Relaxed structures: Ti8Si5Ge3

Biaxial strain was applied to Ti8Si5Ge3 in the (100) plane. Positive strain is tensile. Indices refer to the conventional cell of the ordered crystal (C2/m). The atoms and the rest of the lattice relaxed, so that the only stress is the imposed one.

Ti8Si5Ge3 (C2/m), relaxed in optB88-vdW (CP2K):
{"group": "C2/m", "cell": {"a": 9.045, "b": 7.343, "c": 8.374, "beta": 116.05}, "sites": [["Ge", "2a", 0, 0, 0], ["Ge", "4i", 0.2484, 0, 0.4977], ["Si", "2b", 0, 0.5, 0], ["Si", "4e", 0.25, 0.25, 0], ["Si", "4h", 0, 0.2497, 0.5], ["Ti", "4i", 0.1253, 0.5, 0.752], ["Ti", "4i", 0.1275, 0, 0.7518], ["Ti", "8j", 0.1221, 0.2535, 0.246]]}

Ti8Si5Ge3 (C2/m), -1% biaxial strain in the (100) plane, relaxed in PBE (Quantum ESPRESSO):
{"group": "C2/m", "cell": {"a": 8.898, "b": 7.255, "c": 8.338, "beta": 115.51}, "sites": [["Ge", "2a", 0, 0, 0], ["Ge", "4i", 0.2477, 0, 0.4977], ["Si", "2b", 0, 0.5, 0], ["Si", "4e", 0.25, 0.25, 0], ["Si", "4h", 0, 0.2497, 0.5], ["Ti", "4i", 0.1256, 0.5, 0.7517], ["Ti", "4i", 0.1273, 0, 0.7518], ["Ti", "8j", 0.1222, 0.2534, 0.2464]]}

Ti8Si5Ge3 (C2/m), -2% biaxial strain in the (100) plane, relaxed in PBE (Quantum ESPRESSO):
{"group": "C2/m", "cell": {"a": 8.968, "b": 7.181, "c": 8.254, "beta": 114.93}, "sites": [["Ge", "2a", 0, 0, 0], ["Ge", "4i", 0.2473, 0, 0.4976], ["Si", "2b", 0, 0.5, 0], ["Si", "4e", 0.25, 0.25, 0], ["Si", "4h", 0, 0.2497, 0.5], ["Ti", "4i", 0.1256, 0.5, 0.7515], ["Ti", "4i", 0.1273, 0, 0.7518], ["Ti", "8j", 0.1222, 0.2534, 0.2464]]}

Ti8Si5Ge3 (C2/m), -3% biaxial strain in the (100) plane, relaxed in PBE (Quantum ESPRESSO):
{"group": "C2/m", "cell": {"a": 9.036, "b": 7.108, "c": 8.17, "beta": 114.33}, "sites": [["Ge", "2a", 0, 0, 0], ["Ge", "4i", 0.247, 0, 0.4976], ["Si", "2b", 0, 0.5, 0], ["Si", "4e", 0.25, 0.25, 0], ["Si", "4h", 0, 0.2497, 0.5], ["Ti", "4i", 0.1255, 0.5, 0.7514], ["Ti", "4i", 0.1271, 0, 0.7518], ["Ti", "8j", 0.1224, 0.2533, 0.2465]]}

Ti8Si5Ge3 (C2/m), -3% biaxial strain in the (100) plane, relaxed in optB88-vdW (CP2K):
{"group": "C2/m", "cell": {"a": 9.278, "b": 7.123, "c": 8.123, "beta": 114.41}, "sites": [["Ge", "2a", 0, 0, 0], ["Ge", "4i", 0.2476, 0, 0.4976], ["Si", "2b", 0, 0.5, 0], ["Si", "4e", 0.25, 0.25, 0], ["Si", "4h", 0, 0.2498, 0.5], ["Ti", "4i", 0.1251, 0.5, 0.7516], ["Ti", "4i", 0.1272, 0, 0.7516], ["Ti", "8j", 0.1223, 0.2534, 0.2463]]}

Ti8Si5Ge3 (C2/m), -3% biaxial strain in the (100) plane, other dimensions held, relaxed in PBE (Quantum ESPRESSO):
{"group": "C2/m", "cell": {"a": 8.771, "b": 7.108, "c": 8.17, "beta": 115.48}, "sites": [["Ge", "2a", 0, 0, 0], ["Ge", "4i", 0.2478, 0, 0.4977], ["Si", "2b", 0, 0.5, 0], ["Si", "4e", 0.25, 0.25, 0], ["Si", "4h", 0, 0.2497, 0.5], ["Ti", "4i", 0.1255, 0.5, 0.7515], ["Ti", "4i", 0.1271, 0, 0.7516], ["Ti", "8j", 0.1224, 0.2532, 0.2466]]}
